Relaxed structures: InGaP2

Biaxial strain was applied to InGaP2 in the (001) plane. Positive strain is tensile. Indices refer to the conventional cell of the ordered crystal (Cm). On the cubic axes of the simpler crystal in which Ga and In aren't told apart, (001) is of the type {311}. The atoms and the rest of the lattice relaxed, so that the only stress is the imposed one.

InGaP2 (Cm), relaxed in PBEsol (VASP):
{"group": "Cm", "cell": {"a": 13.26, "b": 3.99, "c": 11.344, "beta": 115.29}, "sites": [["Ga", "2a", 0.0025, 0, 0.006], ["Ga", "2a", 0.1632, 0.5, 0.3319], ["Ga", "2a", 0.4998, 0.5, 0.4945], ["In", "2a", 0.165, 0.5, 0.8315], ["In", "2a", 0.3341, 0, 0.6617], ["In", "2a", 0.3353, 0, 0.1726], ["P", "2a", 0.0022, 0.5, 0.6095], ["P", "2a", 0.0064, 0.5, 0.1251], ["P", "2a", 0.1571, 0, 0.4462], ["P", "2a", 0.1599, 0, 0.9627], ["P", "2a", 0.331, 0.5, 0.3053], ["P", "2a", 0.3436, 0.5, 0.8031]]}

InGaP2 (Cm), -1% biaxial strain in the (001) plane, relaxed in PBEsol (VASP):
{"group": "Cm", "cell": {"a": 13.127, "b": 3.95, "c": 11.426, "beta": 115.17}, "sites": [["Ga", "2a", 0.0004, 0, 0.5055], ["Ga", "2a", 0.3372, 0, 0.6684], ["Ga", "2a", 0.4978, 0.5, 0.9941], ["In", "2a", 0.165, 0.5, 0.8276], ["In", "2a", 0.1666, 0.5, 0.3387], ["In", "2a", 0.3356, 0, 0.1689], ["P", "2a", 0.1558, 0, 0.1967], ["P", "2a", 0.1685, 0, 0.6943], ["P", "2a", 0.3396, 0.5, 0.037], ["P", "2a", 0.3428, 0.5, 0.5539], ["P", "2a", 0.4932, 0, 0.8748], ["P", "2a", 0.4974, 0, 0.3902]]}

InGaP2 (Cm), -0.5% biaxial strain in the (001) plane, relaxed in PBEsol (VASP):
{"group": "Cm", "cell": {"a": 13.194, "b": 3.97, "c": 11.385, "beta": 115.23}, "sites": [["Ga", "2a", 0.0003, 0, 0.5055], ["Ga", "2a", 0.337, 0, 0.6682], ["Ga", "2a", 0.4977, 0.5, 0.9941], ["In", "2a", 0.1649, 0.5, 0.8275], ["In", "2a", 0.1663, 0.5, 0.3384], ["In", "2a", 0.3353, 0, 0.1687], ["P", "2a", 0.1561, 0, 0.1968], ["P", "2a", 0.1688, 0, 0.6945], ["P", "2a", 0.3399, 0.5, 0.0372], ["P", "2a", 0.3429, 0.5, 0.5538], ["P", "2a", 0.4934, 0, 0.8748], ["P", "2a", 0.4976, 0, 0.3904]]}

InGaP2 (Cm), +0.5% biaxial strain in the (001) plane, relaxed in PBEsol (VASP):
{"group": "Cm", "cell": {"a": 13.326, "b": 4.01, "c": 11.303, "beta": 115.35}, "sites": [["Ga", "2a", 0.0026, 0, 0.006], ["Ga", "2a", 0.1633, 0.5, 0.3321], ["Ga", "2a", 0.4999, 0.5, 0.4944], ["In", "2a", 0.1652, 0.5, 0.8317], ["In", "2a", 0.3344, 0, 0.6619], ["In", "2a", 0.3354, 0, 0.1726], ["P", "2a", 0.002, 0.5, 0.6093], ["P", "2a", 0.0062, 0.5, 0.125], ["P", "2a", 0.157, 0, 0.4463], ["P", "2a", 0.1597, 0, 0.9625], ["P", "2a", 0.3308, 0.5, 0.3052], ["P", "2a", 0.3434, 0.5, 0.8029]]}

InGaP2 (Cm), +1% biaxial strain in the (001) plane, relaxed in PBEsol (VASP):
{"group": "Cm", "cell": {"a": 13.393, "b": 4.03, "c": 11.262, "beta": 115.4}, "sites": [["Ga", "2a", 0.3365, 0, 0.6678], ["Ga", "2a", 0.4973, 0.5, 0.994], ["Ga", "2a", 0.5, 0.5, 0.5056], ["In", "2a", 0.1645, 0.5, 0.8272], ["In", "2a", 0.1653, 0.5, 0.3379], ["In", "2a", 0.3345, 0, 0.1681], ["P", "2a", 0.1569, 0, 0.1972], ["P", "2a", 0.1693, 0, 0.695], ["P", "2a", 0.3405, 0.5, 0.0376], ["P", "2a", 0.3431, 0.5, 0.5537], ["P", "2a", 0.494, 0, 0.8751], ["P", "2a", 0.4982, 0, 0.3908]]}

InGaP2 (Cm), +1% biaxial strain in the (001) plane, other dimensions held, relaxed in PBEsol (VASP):
{"group": "Cm", "cell": {"a": 13.393, "b": 4.03, "c": 11.365, "beta": 115.51}, "sites": [["Ga", "2a", 0.0027, 0, 0.0059], ["Ga", "2a", 0.1634, 0.5, 0.3321], ["Ga", "2a", 0.5, 0.5, 0.4945], ["In", "2a", 0.1653, 0.5, 0.8319], ["In", "2a", 0.3346, 0, 0.6622], ["In", "2a", 0.3354, 0, 0.1728], ["P", "2a", 0.002, 0.5, 0.6094], ["P", "2a", 0.0061, 0.5, 0.1249], ["P", "2a", 0.157, 0, 0.4463], ["P", "2a", 0.1596, 0, 0.9624], ["P", "2a", 0.3308, 0.5, 0.305], ["P", "2a", 0.3432, 0.5, 0.8027]]}
